Relaxed structures: Ti5Mo

In Ti5Mo, every Mo atom was replaced by Cr, Ta or W. Each began in the structure of Ti5Mo, and the atoms and the lattice relaxed within its symmetry.

Ti5Mo (P-1), relaxed in OFR2 (VASP):
{"group": "P-1", "cell": {"a": 2.851, "b": 5.41, "c": 6.876, "alpha": 77.22, "beta": 78.64, "gamma": 75.8}, "sites": [["Mo", "1e", 0.5, 0.5, 0], ["Ti", "1a", 0, 0, 0], ["Ti", "2i", 0.2217, 0.1853, 0.3317], ["Ti", "2i", 0.4624, 0.3352, 0.6793]]}

Ti5Mo (P-1), relaxed in HSE06 (our DFT code):
{"group": "P-1", "cell": {"a": 2.877, "b": 5.426, "c": 6.9, "alpha": 77.49, "beta": 78.38, "gamma": 75.37}, "sites": [["Mo", "1e", 0.5, 0.5, 0], ["Ti", "1a", 0, 0, 0], ["Ti", "2i", 0.2235, 0.1894, 0.3317], ["Ti", "2i", 0.4673, 0.3379, 0.6813]]}

Ti5Cr (P-1), relaxed in PBEsol (our DFT code):
{"group": "P-1", "cell": {"a": 2.827, "b": 5.295, "c": 6.714, "alpha": 77.08, "beta": 78.34, "gamma": 75.66}, "sites": [["Cr", "1e", 0.5, 0.5, 0], ["Ti", "1a", 0, 0, 0], ["Ti", "2i", 0.2257, 0.1913, 0.3193], ["Ti", "2i", 0.4619, 0.3386, 0.6863]]}

Ti5Cr (P-1), relaxed in OFR2 (VASP):
{"group": "P-1", "cell": {"a": 2.851, "b": 5.346, "c": 6.699, "alpha": 77.47, "beta": 78.05, "gamma": 75.26}, "sites": [["Cr", "1e", 0.5, 0.5, 0], ["Ti", "1a", 0, 0, 0], ["Ti", "2i", 0.2278, 0.1898, 0.324], ["Ti", "2i", 0.4609, 0.3411, 0.6888]]}

Ti5Cr (P-1), relaxed in HSE06 (our DFT code):
{"group": "P-1", "cell": {"a": 2.896, "b": 5.373, "c": 6.685, "alpha": 77.98, "beta": 77.61, "gamma": 74.75}, "sites": [["Cr", "1e", 0.5, 0.5, 0], ["Ti", "1a", 0, 0, 0], ["Ti", "2i", 0.2291, 0.1905, 0.3291], ["Ti", "2i", 0.4595, 0.3467, 0.6924]]}

Ti5Ta (P-1), unstable to distortion according to a learned potential, relaxed in PBEsol (our DFT code):
{"group": "P-1", "cell": {"a": 2.824, "b": 5.412, "c": 6.984, "alpha": 77.34, "beta": 79.81, "gamma": 77.39}, "sites": [["Ta", "1e", 0.5, 0.5, 0], ["Ti", "1a", 0, 0, 0], ["Ti", "2i", 0.1933, 0.1835, 0.3386], ["Ti", "2i", 0.4682, 0.3283, 0.6692]]}

Ti5Ta (P-1), unstable to distortion according to a learned potential, relaxed in OFR2 (VASP):
{"group": "P-1", "cell": {"a": 2.841, "b": 5.443, "c": 7.035, "alpha": 77.29, "beta": 79.76, "gamma": 77.07}, "sites": [["Ta", "1e", 0.5, 0.5, 0], ["Ti", "1a", 0, 0, 0], ["Ti", "2i", 0.1982, 0.1849, 0.3409], ["Ti", "2i", 0.4692, 0.3299, 0.6713]]}

Ti5Ta (P-1), unstable to distortion according to a learned potential, relaxed in HSE06 (our DFT code):
{"group": "P-1", "cell": {"a": 2.86, "b": 5.405, "c": 7.171, "alpha": 77.28, "beta": 79.87, "gamma": 77.22}, "sites": [["Ta", "1e", 0.5, 0.5, 0], ["Ti", "1a", 0, 0, 0], ["Ti", "2i", 0.198, 0.192, 0.3452], ["Ti", "2i", 0.4847, 0.3323, 0.6702]]}

Ti5W (P-1), relaxed in r2SCAN (our DFT code):
{"group": "P-1", "cell": {"a": 2.848, "b": 5.421, "c": 6.999, "alpha": 77.39, "beta": 78.89, "gamma": 76.0}, "sites": [["Ti", "1a", 0, 0, 0], ["Ti", "2i", 0.2168, 0.1873, 0.3286], ["Ti", "2i", 0.4595, 0.3354, 0.6773], ["W", "1e", 0.5, 0.5, 0]]}

Ti5W (P-1), relaxed in PBEsol (our DFT code):
{"group": "P-1", "cell": {"a": 2.812, "b": 5.366, "c": 6.923, "alpha": 77.32, "beta": 79.08, "gamma": 76.28}, "sites": [["Ti", "1a", 0, 0, 0], ["Ti", "2i", 0.2131, 0.1854, 0.3294], ["Ti", "2i", 0.4564, 0.3335, 0.676], ["W", "1e", 0.5, 0.5, 0]]}

Ti5W (P-1), relaxed in OFR2 (VASP):
{"group": "P-1", "cell": {"a": 2.833, "b": 5.41, "c": 6.94, "alpha": 77.35, "beta": 78.89, "gamma": 75.97}, "sites": [["Ti", "1a", 0, 0, 0], ["Ti", "2i", 0.2161, 0.1862, 0.3313], ["Ti", "2i", 0.4577, 0.3348, 0.6777], ["W", "1e", 0.5, 0.5, 0]]}

Ti5W (P-1), relaxed in HSE06 (our DFT code):
{"group": "P-1", "cell": {"a": 2.862, "b": 5.427, "c": 6.974, "alpha": 77.54, "beta": 78.61, "gamma": 75.48}, "sites": [["Ti", "1a", 0, 0, 0], ["Ti", "2i", 0.218, 0.1913, 0.3315], ["Ti", "2i", 0.4627, 0.3373, 0.6791], ["W", "1e", 0.5, 0.5, 0]]}
